Crystal record: WMoSi2 (Imm2)

This crystal was built from WTiSi2 (Pmm2; itself made from TiSi by substitution) by replacing Ti by Mo.

Structure relaxed by r2SCAN in our DFT code. Relaxed separately: the hybrid HSE06 (our DFT code).

Computing times, on virtual CPUs of a shared AMD EPYC server
Method | k-points | One run
r2SCAN (our DFT code) | 14×14×14 | 2.1 min on 1 CPU
rMS-RPBEl (VASP) | 14×14×14 | not given
r2SCAN+D3(BJ)-ATM+SOC (our DFT code) | 14×14×14 | 2.1 min on 2 CPUs
HSE06 (our DFT code) | 11×11×11 | 66 s on 6 CPUs
HISS (our DFT code) | 11×11×11 | 60 s on 6 CPUs
PBEsol+DMFT (w2dynamics) | 12×12×12 | not given
One run is the wall time to compute the 4-atom cell from scratch, at fixed geometry with those k-points, plus any analysis of its bands, orbitals and charges, which differs between methods. DMFT's k-points and times are for primitive cells, which can have fewer atoms, and one run covers its bands and all the iterations of its loop.

The cell's proportions changed by 26% as it relaxed. The plasma energy is the unscreened one, from the bands' slopes on the Fermi surface, which was sampled on a fine grid of its own, and not on the k-mesh. It is not the plasmon's energy, which is shifted by transitions between bands. Among metals that have been measured, Drude fits to optical data mostly come within 10% of such values for simple and noble metals. They are up to about 40% lower for transition metals and their compounds, and lower still for strongly correlated ones. The mean over directions is a root mean square. Spin-orbit coupling can matter with W: in tests on metals with 5d elements, it lowered the plasma energy by 5% typically and 17% at most. The product ρλ of resistivity and mean free path follows from the Fermi surface alone, which was sampled on a fine grid of its own, and not on the k-mesh. It assumes one mean free path λ for all electrons, and gives neither ρ nor λ by itself. The smaller it is, the less resistivity a thin film's or wire's surfaces add. As a guide to real films it is rough: among metals that have been measured, fits to resistivity against thickness match it for some, and are larger for most, at times tenfold. The mean over directions is a harmonic one. Spin-orbit coupling can matter with W: in tests on W and Pt, it raised ρλ by 10 to 25%. HSE06 tends to make a metal's bands too wide and its moments too large, so a GGA is often nearer to measurement.

Method | Formation energy (eV/atom) | Volume per atom (Å³) | Drude plasma energy (mean over directions), in eV | Resistivity times mean free path, ρλ (mean over directions), in 10⁻¹⁶ Ω m²
r2SCAN | −0.153 | 14.80 | 3.84 | 17.1
HSE06 | −0.189 | 14.60 | n/a | n/a

It has no band gap in r2SCAN, and the states at the Fermi level are mainly Mo d and W d. It has none in HSE06 or HISS either. Dynamical mean-field theory (PBEsol+DMFT in w2dynamics; U = 3.2 eV and J = 0.53 eV on Mo d) describes the paramagnet at 600 K. Such results depend on U and J. The paramagnet is a Fermi liquid. It has a mass enhancement of 1.1 and no large unscreened d moment.

At 0 K, PBEsol in our DFT code finds no imaginary vibration in a supercell of 500 atoms.

The crystal is orthorhombic (Imm2). Its primitive cell in extended XYZ format, in Å:
4
Lattice="-1.5636 3.4899 2.7123 1.5636 -3.4899 2.7123 1.5636 3.4899 -2.7123" pbc="T T T"
Si 1.564 1.744 0.728
Si 0 1.746 3.441
Mo 0 0 5.248
W 1.564 0 2.533